Relaxed structures: LiAlO2

Biaxial strain was applied to LiAlO2 in the (0001) plane. Positive strain is tensile. Indices refer to the conventional cell of the ordered crystal (R-3m). On the cubic axes of the simpler crystal in which Li and Al aren't told apart, (0001) is of the type {111}. The atoms and the rest of the lattice relaxed, so that the only stress is the imposed one.

LiAlO2 (R-3m), relaxed in PBEsol+D3 (SIESTA):
{"group": "R-3m", "cell": {"a": 2.792, "c": 14.098}, "sites": [["Al", "3b", 0, 0, 0.5], ["Li", "3a", 0, 0, 0], ["O", "6c", 0, 0, 0.2398]]}

LiAlO2 (R-3m), -2.4% biaxial strain in the (0001) plane, relaxed in rSCAN (VASP):
{"group": "R-3m", "cell": {"a": 2.724, "c": 14.186}, "sites": [["Al", "3b", 0, 0, 0.5], ["Li", "3a", 0, 0, 0], ["O", "6c", 0, 0, 0.2391]]}

LiAlO2 (R-3m), -2.4% biaxial strain in the (0001) plane, relaxed in PBEsol+D3 (SIESTA):
{"group": "R-3m", "cell": {"a": 2.725, "c": 14.165}, "sites": [["Al", "3b", 0, 0, 0.5], ["Li", "3a", 0, 0, 0], ["O", "6c", 0, 0, 0.2404]]}

LiAlO2 (R-3m), -1.2% biaxial strain in the (0001) plane, relaxed in rSCAN (VASP):
{"group": "R-3m", "cell": {"a": 2.757, "c": 14.149}, "sites": [["Al", "3b", 0, 0, 0.5], ["Li", "3a", 0, 0, 0], ["O", "6c", 0, 0, 0.2388]]}

LiAlO2 (R-3m), -1.2% biaxial strain in the (0001) plane, relaxed in PBEsol+D3 (SIESTA):
{"group": "R-3m", "cell": {"a": 2.759, "c": 14.131}, "sites": [["Al", "3b", 0, 0, 0.5], ["Li", "3a", 0, 0, 0], ["O", "6c", 0, 0, 0.2401]]}

LiAlO2 (R-3m), +1.2% biaxial strain in the (0001) plane, relaxed in rSCAN (VASP):
{"group": "R-3m", "cell": {"a": 2.824, "c": 14.07}, "sites": [["Al", "3b", 0, 0, 0.5], ["Li", "3a", 0, 0, 0], ["O", "6c", 0, 0, 0.2383]]}

LiAlO2 (R-3m), +1.2% biaxial strain in the (0001) plane, relaxed in PBEsol+D3 (SIESTA):
{"group": "R-3m", "cell": {"a": 2.826, "c": 14.062}, "sites": [["Al", "3b", 0, 0, 0.5], ["Li", "3a", 0, 0, 0], ["O", "6c", 0, 0, 0.2395]]}

LiAlO2 (R-3m), +2.4% biaxial strain in the (0001) plane, relaxed in rSCAN (VASP):
{"group": "R-3m", "cell": {"a": 2.858, "c": 14.034}, "sites": [["Al", "3b", 0, 0, 0.5], ["Li", "3a", 0, 0, 0], ["O", "6c", 0, 0, 0.238]]}

LiAlO2 (R-3m), +2.4% biaxial strain in the (0001) plane, relaxed in PBEsol+D3 (SIESTA):
{"group": "R-3m", "cell": {"a": 2.859, "c": 14.02}, "sites": [["Al", "3b", 0, 0, 0.5], ["Li", "3a", 0, 0, 0], ["O", "6c", 0, 0, 0.2392]]}

LiAlO2 (R-3m), +2.4% biaxial strain in the (0001) plane, other dimensions held, relaxed in rSCAN (VASP):
{"group": "R-3m", "cell": {"a": 2.858, "c": 14.11}, "sites": [["Al", "3b", 0, 0, 0.5], ["Li", "3a", 0, 0, 0], ["O", "6c", 0, 0, 0.2377]]}

LiAlO2 (R-3m), +2.4% biaxial strain in the (0001) plane, other dimensions held, relaxed in PBEsol+D3 (SIESTA):
{"group": "R-3m", "cell": {"a": 2.859, "c": 14.097}, "sites": [["Al", "3b", 0, 0, 0.5], ["Li", "3a", 0, 0, 0], ["O", "6c", 0, 0, 0.239]]}
